Relaxed structures: Sc2BC2

In Sc2BC2, every C atom was replaced by Si or Ge. Each began in the structure of Sc2BC2, and the atoms and the lattice relaxed within its symmetry.

Sc2BSi2 (I4/mmm), unstable to distortion according to a learned potential, relaxed in r2SCAN:
{"group": "I4/mmm", "cell": {"a": 3.823, "c": 12.72}, "sites": [["B", "2a", 0, 0, 0], ["Sc", "4e", 0, 0, 0.3589], ["Si", "4e", 0, 0, 0.1491]]}

Sc2BSi2 (I4/mmm), unstable to distortion according to a learned potential, relaxed in PBEsol:
{"group": "I4/mmm", "cell": {"a": 3.753, "c": 12.356}, "sites": [["B", "2a", 0, 0, 0], ["Sc", "4e", 0, 0, 0.3678], ["Si", "4e", 0, 0, 0.1552]]}

Sc2BGe2 (I4/mmm), unstable to distortion according to a learned potential, relaxed in r2SCAN:
{"group": "I4/mmm", "cell": {"a": 3.866, "c": 12.883}, "sites": [["B", "2a", 0, 0, 0], ["Ge", "4e", 0, 0, 0.1506], ["Sc", "4e", 0, 0, 0.3582]]}

Sc2BGe2 (I4/mmm), unstable to distortion according to a learned potential, relaxed in PBEsol:
{"group": "I4/mmm", "cell": {"a": 3.8, "c": 12.542}, "sites": [["B", "2a", 0, 0, 0], ["Ge", "4e", 0, 0, 0.1567], ["Sc", "4e", 0, 0, 0.3677]]}
